Relaxed structures: Fe12Pt3Pd

A uniaxial stress strained Fe12Pt3Pd along [001]. Positive strain is tensile. The atoms and the rest of the lattice relaxed, so that the only stress is the imposed one.

Fe12Pt3Pd (I4/mmm), -1% uniaxial strain along [001], spin-polarized, relaxed in PBEsol:
{"group": "I4/mmm", "cell": {"a": 5.203, "c": 14.588}, "sites": [["Fe", "4c", 0, 0.5, 0], ["Fe", "4d", 0, 0.5, 0.25], ["Fe", "16m", 0.2499, 0.2499, 0.125], ["Pd", "2b", 0, 0, 0.5], ["Pt", "2a", 0, 0, 0], ["Pt", "4e", 0, 0, 0.2508]]}

Fe12Pt3Pd (I4/mmm), +1% uniaxial strain along [001], spin-polarized, relaxed in PBEsol:
{"group": "I4/mmm", "cell": {"a": 5.157, "c": 14.883}, "sites": [["Fe", "4c", 0, 0.5, 0], ["Fe", "4d", 0, 0.5, 0.25], ["Fe", "16m", 0.25, 0.25, 0.125], ["Pd", "2b", 0, 0, 0.5], ["Pt", "2a", 0, 0, 0], ["Pt", "4e", 0, 0, 0.2507]]}

Fe12Pt3Pd (I4/mmm), +2% uniaxial strain along [001], spin-polarized, relaxed in PBEsol:
{"group": "I4/mmm", "cell": {"a": 5.137, "c": 15.03}, "sites": [["Fe", "4c", 0, 0.5, 0], ["Fe", "4d", 0, 0.5, 0.25], ["Fe", "16m", 0.25, 0.25, 0.125], ["Pd", "2b", 0, 0, 0.5], ["Pt", "2a", 0, 0, 0], ["Pt", "4e", 0, 0, 0.2506]]}

Fe12Pt3Pd (I4/mmm), +2% uniaxial strain along [001], other dimensions held, spin-polarized, relaxed in PBEsol:
{"group": "I4/mmm", "cell": {"a": 5.179, "c": 15.03}, "sites": [["Fe", "4c", 0, 0.5, 0], ["Fe", "4d", 0, 0.5, 0.25], ["Fe", "16m", 0.2499, 0.2499, 0.125], ["Pd", "2b", 0, 0, 0.5], ["Pt", "2a", 0, 0, 0], ["Pt", "4e", 0, 0, 0.2507]]}
